Relaxed structures: TiPt3

In TiPt3, one Ti atom in 8 (site 1 of 2) was replaced by Mo or W. All runs used one cell of 32 atoms, in which the atoms and the lattice relaxed.

TiPt3 (P63/mmc), relaxed in HSE12:
{"group": "P6_3/mmc", "cell": {"a": 5.531, "c": 8.984}, "sites": [["Pt", "6g", 0, 0.5, 0], ["Pt", "6h", 0.1668, 0.3337, 0.75], ["Ti", "2a", 0, 0, 0], ["Ti", "2c", "1/3", "2/3", 0.25]]}

Mo substituting for Ti (site 1 of 2) in TiPt3 (P63/mmc), 1 in 8, relaxed in r2SCAN:
{"group": "P-3m1", "cell": {"a": 5.544, "c": 18.146}, "sites": [["Mo", "1a", 0, 0, 0], ["Pt", "3e", 0, 0.5, 0], ["Pt", "3f", 0, 0.5, 0.5], ["Pt", "6i", 0.0004, 0.5002, 0.7495], ["Pt", "6i", 0.1653, 0.3306, 0.8745], ["Pt", "6i", 0.1668, 0.3335, 0.3752], ["Ti", "1b", 0, 0, 0.5], ["Ti", "2c", 0, 0, 0.251], ["Ti", "2d", "1/3", "2/3", 0.1267], ["Ti", "2d", "1/3", "2/3", 0.6244]]}

Mo substituting for Ti (site 1 of 2) in TiPt3 (P63/mmc), 1 in 8, relaxed in PBEsol:
{"group": "P-3m1", "cell": {"a": 5.516, "c": 18.036}, "sites": [["Mo", "1a", 0, 0, 0], ["Pt", "3e", 0, 0.5, 0], ["Pt", "3f", 0, 0.5, 0.5], ["Pt", "6i", 0.0003, 0.5002, 0.7496], ["Pt", "6i", 0.1655, 0.3309, 0.8746], ["Pt", "6i", 0.1669, 0.3338, 0.3752], ["Ti", "1b", 0, 0, 0.5], ["Ti", "2c", 0, 0, 0.2511], ["Ti", "2d", "1/3", "2/3", 0.1266], ["Ti", "2d", "1/3", "2/3", 0.6245]]}

Mo substituting for Ti (site 1 of 2) in TiPt3 (P63/mmc), 1 in 8, relaxed in HSE06:
{"group": "P-3m1", "cell": {"a": 5.527, "c": 18.083}, "sites": [["Mo", "1a", 0, 0, 0], ["Pt", "3e", 0, 0.5, 0], ["Pt", "3f", 0, 0.5, 0.5], ["Pt", "6i", 0.0004, 0.5002, 0.7495], ["Pt", "6i", 0.1652, 0.3303, 0.8745], ["Pt", "6i", 0.1668, 0.3336, 0.3752], ["Ti", "1b", 0, 0, 0.5], ["Ti", "2c", 0, 0, 0.2511], ["Ti", "2d", "1/3", "2/3", 0.127], ["Ti", "2d", "1/3", "2/3", 0.6242]]}

W substituting for Ti (site 1 of 2) in TiPt3 (P63/mmc), 1 in 8, relaxed in r2SCAN:
{"group": "P-3m1", "cell": {"a": 5.543, "c": 18.163}, "sites": [["Pt", "3e", 0, 0.5, 0], ["Pt", "3f", 0, 0.5, 0.5], ["Pt", "6i", 0.0004, 0.5002, 0.7495], ["Pt", "6i", 0.1651, 0.3301, 0.8749], ["Pt", "6i", 0.1667, 0.3334, 0.3752], ["Ti", "1b", 0, 0, 0.5], ["Ti", "2c", 0, 0, 0.2511], ["Ti", "2d", "1/3", "2/3", 0.1278], ["Ti", "2d", "1/3", "2/3", 0.6241], ["W", "1a", 0, 0, 0]]}

W substituting for Ti (site 1 of 2) in TiPt3 (P63/mmc), 1 in 8, relaxed in PBEsol:
{"group": "P-3m1", "cell": {"a": 5.515, "c": 18.052}, "sites": [["Pt", "3e", 0, 0.5, 0], ["Pt", "3f", 0, 0.5, 0.5], ["Pt", "6i", 0.0003, 0.5002, 0.7495], ["Pt", "6i", 0.1653, 0.3307, 0.8748], ["Pt", "6i", 0.1668, 0.3337, 0.3752], ["Ti", "1b", 0, 0, 0.5], ["Ti", "2c", 0, 0, 0.2513], ["Ti", "2d", "1/3", "2/3", 0.1275], ["Ti", "2d", "1/3", "2/3", 0.6243], ["W", "1a", 0, 0, 0]]}

W substituting for Ti (site 1 of 2) in TiPt3 (P63/mmc), 1 in 8, relaxed in HSE06:
{"group": "P-3m1", "cell": {"a": 5.525, "c": 18.111}, "sites": [["Pt", "3e", 0, 0.5, 0], ["Pt", "3f", 0, 0.5, 0.5], ["Pt", "6i", 0.0005, 0.5003, 0.7492], ["Pt", "6i", 0.1649, 0.3297, 0.8748], ["Pt", "6i", 0.1668, 0.3335, 0.3753], ["Ti", "1b", 0, 0, 0.5], ["Ti", "2c", 0, 0, 0.2511], ["Ti", "2d", "1/3", "2/3", 0.1282], ["Ti", "2d", "1/3", "2/3", 0.6239], ["W", "1a", 0, 0, 0]]}

W substituting for Ti (site 1 of 2) in TiPt3 (P63/mmc), 1 in 8, relaxed in HSE12:
{"group": "P-3m1", "cell": {"a": 5.518, "c": 18.092}, "sites": [["Pt", "3e", 0, 0.5, 0], ["Pt", "3f", 0, 0.5, 0.5], ["Pt", "6i", 0.0006, 0.5003, 0.7492], ["Pt", "6i", 0.1648, 0.3296, 0.8747], ["Pt", "6i", 0.1667, 0.3335, 0.3753], ["Ti", "1b", 0, 0, 0.5], ["Ti", "2c", 0, 0, 0.251], ["Ti", "2d", "1/3", "2/3", 0.1283], ["Ti", "2d", "1/3", "2/3", 0.6238], ["W", "1a", 0, 0, 0]]}
